Relaxed structures: Sr2MgWO6

In Sr2MgWO6 at 2 GPa, every Mg atom was replaced by Co, Ni, Cu or Cd. Each began in the structure of Sr2MgWO6, and the atoms and the lattice relaxed at 2 GPa within its symmetry.

Sr2MgWO6 (Fm-3m), at 2 GPa, relaxed in PBE (VASP):
{"group": "Fm-3m", "cell": {"a": 7.955}, "sites": [["Mg", "4b", 0, 0, 0.5], ["O", "24e", 0, 0, 0.2426], ["Sr", "8c", 0.25, 0.25, 0.25], ["W", "4a", 0, 0, 0]]}

Sr2CoWO6 (Fm-3m), at 2 GPa, spin-polarized, relaxed in PBE (VASP):
{"group": "Fm-3m", "cell": {"a": 7.937}, "sites": [["Co", "4b", 0, 0, 0.5], ["O", "24e", 0, 0, 0.2435], ["Sr", "8c", 0.25, 0.25, 0.25], ["W", "4a", 0, 0, 0]]}

Sr2CuWO6 (Fm-3m), at 2 GPa, spin-polarized, relaxed in PBE (VASP):
{"group": "Fm-3m", "cell": {"a": 7.966}, "sites": [["Cu", "4b", 0, 0, 0.5], ["O", "24e", 0, 0, 0.2419], ["Sr", "8c", 0.25, 0.25, 0.25], ["W", "4a", 0, 0, 0]]}

Sr2CdWO6 (Fm-3m), at 2 GPa, relaxed in PBE (VASP):
{"group": "Fm-3m", "cell": {"a": 8.284}, "sites": [["Cd", "4b", 0, 0, 0.5], ["O", "24e", 0, 0, 0.232], ["Sr", "8c", 0.25, 0.25, 0.25], ["W", "4a", 0, 0, 0]]}
